Crystal record: V4W3 (R-3m)

This crystal was derived from V4Mo3 (R-3m) by replacing Mo by W.

How was it computed?
VASP relaxed the cell in r2SCAN, with PBE PAW potentials (V_sv, W_sv), a 500 eV cutoff, Gaussian smearing of 0.1 eV. A copy was also relaxed with PBEsol (VASP) and the machine-learned potential MACE-MPA-0.

Computing times, on virtual CPUs of a shared AMD EPYC server
Method | k-points | One run
r2SCAN (VASP) | 10×10×10 | not given
r2SCAN (GPAW) | 10×10×10 | 12 min on 8 CPUs
PBEsol (VASP) | 10×10×10 | not given
MACE-MPA-0 | n/a | under 1 s on 1 CPU
One run is the wall time to compute the 7-atom cell from scratch, at fixed geometry with those k-points, plus any analysis of its bands, orbitals and charges, which differs between methods.

The density of states is a broadened average over interpolated bands, and can be 20% or more from the value at the Fermi level itself.

Where are the atoms?
data_V4W3
_symmetry_space_group_name_H-M 'R-3m'
_symmetry_Int_Tables_number 166
_cell_length_a 4.335
_cell_length_b 4.335
_cell_length_c 18.533
_cell_angle_alpha 90
_cell_angle_beta 90
_cell_angle_gamma 120
loop_
_atom_site_label
_atom_site_fract_x
_atom_site_fract_y
_atom_site_fract_z
V1 0 0 0.1424
V2 0 0 0.2853
W1 0 0 0
W2 0 0 0.4291

What does the calculation predict?
Property | r2SCAN | PBEsol | MACE-MPA-0
Formation energy (eV/atom) | −0.075 | −0.076 | −0.076
Volume per atom (Å³) | 14.36 | 14.07 | 14.62
Bulk modulus (GPa) | n/a | n/a | 271
Density of states at E_F (states/eV per atom) | 1.00 | 0.98 | n/a

It has no band gap in r2SCAN, and the states at the Fermi level are mainly V d and W d.

What is known of its stability?
At 0 K, MACE-MPA-0 finds no imaginary vibration in a supercell of 56 atoms.